Relaxed structures: Mg14ZnAl

In Mg14ZnAl, every Al atom was replaced by Ga, In or Sn. Each began in the structure of Mg14ZnAl, and the atoms and the lattice relaxed within its symmetry.

Mg14ZnGa (Amm2), relaxed in PBE (VASP):
{"group": "Amm2", "cell": {"a": 10.08, "b": 6.359, "c": 10.879}, "sites": [["Ga", "2b", 0.5, 0, 0.1672], ["Mg", "2a", 0, 0, 0.165], ["Mg", "2a", 0, 0, 0.6652], ["Mg", "4c", 0.2521, 0, 0.3328], ["Mg", "4c", 0.2535, 0, 0.8324], ["Mg", "4d", 0, 0.2497, 0.9179], ["Mg", "4e", 0.5, 0.2498, 0.4099], ["Mg", "8f", 0.2641, 0.2489, 0.587], ["Zn", "2b", 0.5, 0, 0.6684]]}

Mg14ZnSn (Amm2), relaxed in PBE (VASP):
{"group": "Amm2", "cell": {"a": 10.237, "b": 6.373, "c": 10.976}, "sites": [["Mg", "2a", 0, 0, 0.1652], ["Mg", "2a", 0, 0, 0.666], ["Mg", "4c", 0.2484, 0, 0.3343], ["Mg", "4c", 0.2539, 0, 0.8319], ["Mg", "4d", 0, 0.2487, 0.9172], ["Mg", "4e", 0.5, 0.2494, 0.4146], ["Mg", "8f", 0.256, 0.2453, 0.584], ["Sn", "2b", 0.5, 0, 0.1671], ["Zn", "2b", 0.5, 0, 0.6696]]}
